Crystal record: Ti4C2GeCd (P-6m2)

This crystal was derived from Ti4C2GeSn (P-6m2) by replacing Sn by Cd.

Structure relaxed by r2SCAN in our DFT code. Relaxed separately: PBEsol (our DFT code).

Computing times, on virtual CPUs of a shared AMD EPYC server
Method | k-points | One run
r2SCAN (our DFT code) | 14×14×3 | 58 s on 1 CPU
PBEsol (our DFT code) | 14×14×3 | 31 s on 1 CPU
SCAN (VASP) | 14×14×3 | not given
HSE06 (our DFT code) | 11×11×3 | 46 s on 6 CPUs
PBEsol+DMFT (w2dynamics) | 16×16×4 | not given
One run is the wall time to compute the 8-atom cell from scratch, at fixed geometry with those k-points, plus any analysis of its bands, orbitals and charges, which differs between methods. DMFT's k-points and times are for primitive cells, which can have fewer atoms, and one run covers its bands and all the iterations of its loop.

The formation energy's elemental references include diamond-cubic C. The resistivity is only the part that phonons cause in a perfect, ordered crystal, by the Boltzmann equation with harmonic phonons and no thermal expansion. In tests, half of 74 compounds measured 1.1 to 2 times r2SCAN's value, or 1.2 to 2.1 times PBEsol's, in part from their defects. A quarter measured more, carbides often several times as much, and a few about a third less than was computed. The mean over directions is the inverse of the mean conductivity, and is near a polycrystal's value.

data_Ti4C2GeCd
_symmetry_space_group_name_H-M 'P-6m2'
_symmetry_Int_Tables_number 187
_cell_length_a 3.088
_cell_length_b 3.088
_cell_length_c 13.668
_cell_angle_alpha 90
_cell_angle_beta 90
_cell_angle_gamma 120
loop_
_atom_site_label
_atom_site_fract_x
_atom_site_fract_y
_atom_site_fract_z
C1 0.3333 0.6667 0.2623
Ti1 0.6667 0.3333 0.347
Ti2 0 0 0.1807
Ge1 0 0 0.5
Cd1 0.6667 0.3333 0

Formation energy (eV/atom): r2SCAN gives −0.800, PBEsol gives −0.768
Volume per atom (Å³): r2SCAN gives 14.11, PBEsol gives 13.77
Resistivity from phonons at 300 K (mean over directions), in μΩ cm: r2SCAN gives 19.7, PBEsol gives 18.4
Bulk modulus (GPa): PBEsol gives 145

It has no band gap in r2SCAN, and the states at the Fermi level are mainly Ti d. It has none in HSE06 either. Dynamical mean-field theory (PBEsol+DMFT in w2dynamics; U = 3.7 eV and J = 0.57 eV on Ti d) describes the paramagnet at 600 K. Such results depend on U and J. The paramagnet is a Fermi liquid. It has a mass enhancement of 1.1 and no large unscreened d moment.

At 0 K, r2SCAN finds no imaginary vibration in a supercell of 400 atoms.